Tetragonal LaNiSn from first principles

This crystal was modelled from LaNiAl (P4/nmm) by replacing Al by Sn.

PBEsol: plane-wave DFT (our DFT code), gave the structure

Computing times, on virtual CPUs of a shared AMD EPYC server
Method | k-points | One run
PBEsol (our DFT code) | 9×9×6 | 40 s on 1 CPU
MS2 (GPAW) | 9×9×6 | not given
HSE06 (our DFT code) | 7×7×5 | 65 s on 4 CPUs
HISS (our DFT code) | 7×7×5 | 59 s on 4 CPUs
PBEsol+DMFT (w2dynamics) | 8×8×6 | not given
One run is the wall time to compute the 6-atom cell from scratch, at fixed geometry with those k-points, plus any analysis of its bands, orbitals and charges, which differs between methods. DMFT's k-points and times are for primitive cells, which can have fewer atoms, and one run covers its bands and all the iterations of its loop.

The properties listed below are for a state with no moment on Ni. The plasma energy is the unscreened one, from the bands' slopes on the Fermi surface, which was sampled on a fine grid of its own, and not on the k-mesh. It is not the plasmon's energy, which is shifted by transitions between bands. Among metals that have been measured, Drude fits to optical data mostly come within 10% of such values for simple and noble metals. They are up to about 40% lower for transition metals and their compounds, and lower still for strongly correlated ones. The mean over directions is a root mean square. The product ρλ of resistivity and mean free path follows from the Fermi surface alone, which was sampled on a fine grid of its own, and not on the k-mesh. It assumes one mean free path λ for all electrons, and gives neither ρ nor λ by itself. The smaller it is, the less resistivity a thin film's or wire's surfaces add. As a guide to real films it is rough: among metals that have been measured, fits to resistivity against thickness match it for some, and are larger for most, at times tenfold. The mean over directions is a harmonic one, and can be far from the value in any one direction: here the values in the basal plane and along c differ by a factor of up to 1.6.

The crystal is tetragonal, P4/nmm (No. 129, origin choice 1), with a = 4.458 Å, c = 6.657 Å. Its sites are Sn 2a (0, 0, 0); Ni 2c (0, 1/2, 0.206); La 2c (1/2, 0, 0.368).

Formation energy (eV/atom): PBEsol gives −0.437
Volume per atom (Å³): PBEsol gives 22.05
Drude plasma energy (mean over directions), in eV: PBEsol gives 4.16
Resistivity times mean free path, ρλ (mean over directions), in 10⁻¹⁶ Ω m²: PBEsol gives 14.3

It has no band gap in PBEsol. It has none in HSE06 or HISS either. The machine-learned potential SevenNet-0 has no result, as it relaxes the parent to another structure. Dynamical mean-field theory (PBEsol+DMFT in w2dynamics; U = 8.5 eV and J = 0.93 eV on Ni d; no 4f states) describes the paramagnet at 600 K. Such results depend on U and J. The paramagnet is a Fermi liquid. It has a mass enhancement of 1.1 and no large unscreened d moment.

At 0 K, PBEsol in the program VASP finds no imaginary vibration at the zone centre.